Trigonal Ni3In2Sn3 from first principles

Ni3In2Sn3 was built from Ag3In2Sn3 (R-3m; itself made from Ag3In by substitution) by replacing Ag by Ni.

We optimised the atoms and lattice with plane-wave r2SCAN in our DFT code, keeping the symmetry. For comparison we relaxed it with the hybrid HSE06 (our DFT code), PBEsol (GPAW) and the machine-learned potential MACE-MPA-0.

Computing times, on virtual CPUs of a shared AMD EPYC server
Method | k-points | One run
r2SCAN (our DFT code) | 7×7×7 | 64 s on 1 CPU
r2SCAN (VASP) | 7×7×7 | not given
PBEsol (GPAW) | 7×7×7 | not given
MS0 (VASP) | 7×7×7 | not given
r2SCAN+rVV10 (our DFT code) | 7×7×7 | 38 s on 1 CPU
HSE06 (our DFT code) | 6×6×6 | 78 s on 6 CPUs
HISS (our DFT code) | 6×6×6 | 56 s on 6 CPUs
MACE-MPA-0 | n/a | under 1 s on 1 CPU
PBEsol+DMFT (w2dynamics) | 6×6×6 | not given
One run is the wall time to compute the 8-atom cell from scratch, at fixed geometry with those k-points, plus any analysis of its bands, orbitals and charges, which differs between methods. DMFT's k-points and times are for primitive cells, which can have fewer atoms, and one run covers its bands and all the iterations of its loop.

A machine-learned potential finds that this structure, once disturbed, distorts and gains at least 304 meV per atom. The properties listed below are for a state with no moment on Ni. HSE06 tends to make a metal's bands too wide and its moments too large, so a GGA is often nearer to measurement. The density of states is a broadened average over interpolated bands, and can be 20% or more from the value at the Fermi level itself.

Property | Method and value
Formation energy (eV/atom) | r2SCAN gives 0.304, HSE06 gives 0.230, PBEsol gives 0.198, MACE-MPA-0 gives 0.218
Volume per atom (Å³) | r2SCAN gives 19.03, HSE06 gives 19.08, PBEsol gives 18.47, MACE-MPA-0 gives 19.80
Bulk modulus (GPa) | HSE06 gives 81, MACE-MPA-0 gives 71
Density of states at E_F (states/eV per atom) | r2SCAN gives 0.49, HSE06 gives 0.34, PBEsol gives 0.53
Highest phonon at Γ (cm⁻¹) | HSE06 gives 268, MACE-MPA-0 gives 237

It has no band gap in r2SCAN. It has none in HSE06 or HISS either. Dynamical mean-field theory (PBEsol+DMFT in w2dynamics; U = 8.5 eV and J = 0.93 eV on Ni d) describes the paramagnet at 600 K. Such results depend on U and J. The paramagnet is a Fermi liquid. It has a mass enhancement of 1.3 and no large unscreened d moment.

At 0 K, LDA in our DFT code finds it unstable, with imaginary vibration at the zone centre (down to 98i cm⁻¹). In r2SCAN it is unstable against its elements.

Trigonal, R-3m (No. 166, hexagonal axes), with a = 6.540 Å, c = 12.331 Å
Ni 9e (0, 1/2, 0)
In 3a (0, 0, 0), 3b (0, 0, 1/2)
Sn 9d (0, 1/2, 1/2)